Relaxed structures: LiLaTiO4

Films of LiLaTiO4 with (100) faces were cut to different thicknesses. Each has the bulk's composition, and bare surfaces. The in-plane lattice was held at the bulk's, and all atoms relaxed.

LiLaTiO4 (P4/nmm), relaxed in PBE:
{"group": "P4/nmm", "origin": 2, "cell": {"a": 3.766, "c": 12.354}, "sites": [["La", "2c", 0.25, 0.25, 0.1174], ["Li", "2b", 0.25, 0.75, 0.5], ["O", "2c", 0.25, 0.25, 0.5602], ["O", "2c", 0.25, 0.25, 0.9249], ["O", "4f", 0.25, 0.75, 0.2554], ["Ti", "2c", 0.25, 0.25, 0.7049]]}

The (100) surface of LiLaTiO4 (P4/nmm), 3.8 Å film, relaxed in PBE:
14
Lattice="3.7657 0 0 0 12.3543 0 0 0 14.8828" pbc="T T F"
O 0 3.711 5.405
Ti 1.883 4.156 5.897
O 1.883 5.871 6.32
O 1.883 0.388 6.427
Li 0 6.587 6.588
La 0 1.532 7.104
O 1.883 3.274 7.444
O 0 9.08 7.438
La 1.883 10.822 7.779
Li 1.883 5.767 8.295
O 0 11.966 8.456
O 0 6.483 8.562
Ti 0 8.199 8.986
O 1.883 8.644 9.478

The (100) surface of LiLaTiO4 (P4/nmm), 5.6 Å film, relaxed in PBE:
21
Lattice="3.7657 0 0 0 12.3543 0 0 0 16.7657" pbc="T T F"
O 0 3.291 6.19
O 0 9.415 6.496
Ti 1.883 3.622 6.566
O 1.883 5.381 6.576
La 1.883 10.865 6.598
Li 0 6.016 6.656
O 1.883 0.763 6.842
La 0 1.274 8.383
O 1.883 3.252 8.383
Li 1.883 6.383 8.383
O 0 6.984 8.383
Ti 0 8.822 8.383
O 1.883 9.21 8.383
O 0 11.294 8.383
O 1.883 0.763 9.923
Li 0 6.016 10.11
Ti 1.883 3.622 10.2
O 1.883 5.381 10.189
La 1.883 10.865 10.167
O 0 9.415 10.27
O 0 3.291 10.575

The (100) surface of LiLaTiO4 (P4/nmm), 7.5 Å film, relaxed in PBE:
28
Lattice="3.7657 0 0 0 12.3543 0 0 0 18.6485" pbc="T T F"
O 0 3.283 6.113
Ti 1.883 3.709 6.495
O 1.883 5.475 6.475
Li 0 6.088 6.549
O 0 9.289 6.583
La 1.883 10.826 6.801
O 1.883 0.728 6.865
La 0 1.409 8.172
O 1.883 3.283 8.241
O 0 6.893 8.347
Li 1.883 6.167 8.385
Ti 0 8.688 8.352
O 0 11.342 8.431
O 1.883 9.158 8.537
O 0 3.197 10.112
O 1.883 1.012 10.218
Ti 1.883 3.666 10.297
O 1.883 5.462 10.302
Li 0 6.188 10.264
O 0 9.072 10.408
La 1.883 10.945 10.477
La 0 1.528 11.848
O 0 11.626 11.783
O 1.883 3.065 12.065
Li 1.883 6.266 12.099
O 0 6.88 12.174
Ti 0 8.646 12.154
O 1.883 9.071 12.535

The (100) surface of LiLaTiO4 (P4/nmm), 9.4 Å film, relaxed in PBE:
35
Lattice="3.7657 0 0 0 12.3543 0 0 0 20.5314" pbc="T T F"
O 0 3.188 6.191
O 1.883 5.335 6.437
Li 0 5.917 6.508
O 0 9.485 6.491
Ti 1.883 3.572 6.55
La 1.883 10.9 6.695
O 1.883 0.806 6.969
O 0 6.924 8.204
O 1.883 3.306 8.349
Li 1.883 6.207 8.297
Ti 0 8.723 8.291
La 0 1.392 8.384
O 1.883 9.187 8.366
O 0 11.343 8.529
O 1.883 0.938 10.266
O 0 3.255 10.266
Ti 1.883 3.77 10.266
O 1.883 5.545 10.266
Li 0 6.49 10.266
O 0 8.977 10.266
La 1.883 10.859 10.266
O 0 11.343 12.003
La 0 1.392 12.147
O 1.883 3.306 12.182
Li 1.883 6.207 12.235
Ti 0 8.723 12.24
O 1.883 9.187 12.165
O 0 6.924 12.327
O 1.883 0.806 13.562
La 1.883 10.9 13.836
Ti 1.883 3.572 13.981
Li 0 5.917 14.023
O 0 9.485 14.04
O 1.883 5.335 14.094
O 0 3.188 14.34
